Magnetic moments of Ca4Mn5Ge6 (Cmc21)

The starting structure is that of Y4Zn5Ge6 (Cmc21), with Zn replaced by Mn, and Y replaced by Ca.

VASP relaxed the atoms and the lattice in PBE, with PBE PAW potentials (Ca_pv, Mn_pv, Ge_d), a 520 eV cutoff, Gaussian smearing of 0.1 eV and 6×6×2 k-points along the computed cell's own vectors. The spins are collinear and spin–orbit coupling is left out, so no moment has an orbital part. An atom's moment is the part within a sphere round it, so the atoms' moments needn't add up to the cell's. In a test, such moments on V to Ni lay typically 0.2 to 0.4 μB from measured ordered moments. In a test, a search of spin orders like the one below ended with antiparallel spins for three in four known antiferromagnets, and with parallel ones for seven in eight ferromagnets.

Computing times, on virtual CPUs of a shared Intel Xeon server
Method | k-points | Work | Runs | Total CPU time
PBE (VASP) | 6×6×2 | 1 cell of 30 atoms, relaxed | 9 | 43 h
A total includes any relaxation, mostly from another method's geometry, and further runs for band edges, spin states, other properties or references, whose cells and meshes can differ.

The PBE formation energy is against the pure elements, each relaxed by the same method, and has no fitted corrections. In a test on known compounds, such values lay typically 0.05 eV per atom from measured enthalpies, and over 0.18 in one case of ten. It doesn't show whether the crystal is stable against other compounds.

Net spin moment of the 30-atom cell: PBE gives 5.51 μB
Formation energy: PBE gives −0.233 eV/atom
Volume: PBE gives 20.85 Å³ per atom

In PBE the state given has antiparallel spins that don't cancel, and no gap or one of under 0.1 eV. Its spins started with sizes of 4 μB on Mn. The crystal was first relaxed from a start with parallel spins, and two other patterns of signs were then tried at that geometry. The lower lay 6 meV per atom of Mn below the first state, so it was relaxed in its turn and is the one given. The first had parallel spins, with a net moment of 30.41 μB for this cell. So small a difference leaves the true order open. The relaxation kept the symmetry of the atoms and their starting spins. Any distortions of under 0.02 Å were then averaged out.

The crystal is orthorhombic, Cmc21 (No. 36), with a = 4.270 Å, b = 18.941 Å, c = 15.470 Å. These and the sites are of the conventional cell, and the computed one has 30 atoms.

Element | Site | Position | Spin moment in PBE (μB)
Ca | 4a | 0, 0.0059, 0.2597 | −0.02
Ca | 4a | 0, 0.1831, 0.8213 | −0.03
Ca | 4a | 0, 0.1735, 0.4492 | 0.00
Ca | 4a | 0, 0.0240, 0.0012 | −0.04
Mn | 4a | 0, 0.6516, 0.0140 | 3.20
Mn | 4a | 0, 0.2986, 0.1374 | 3.30
Mn | 4a | 0, 0.6404, 0.2645 | 3.41
Mn | 4a | 0, 0.1397, 0.1359 | −3.15
Mn | 4a | 0, 0.4256, 0.0783 | −3.53
Ge | 4a | 0, 0.2196, 0.0085 | −0.10
Ge | 4a | 0, 0.4267, 0.3775 | −0.12
Ge | 4a | 0, 0.2137, 0.2643 | −0.08
Ge | 4a | 0, 0.5599, 0.4028 | 0.00
Ge | 4a | 0, 0.5619, 0.1333 | 0.00
Ge | 4a | 0, 0.1277, 0.6350 | −0.04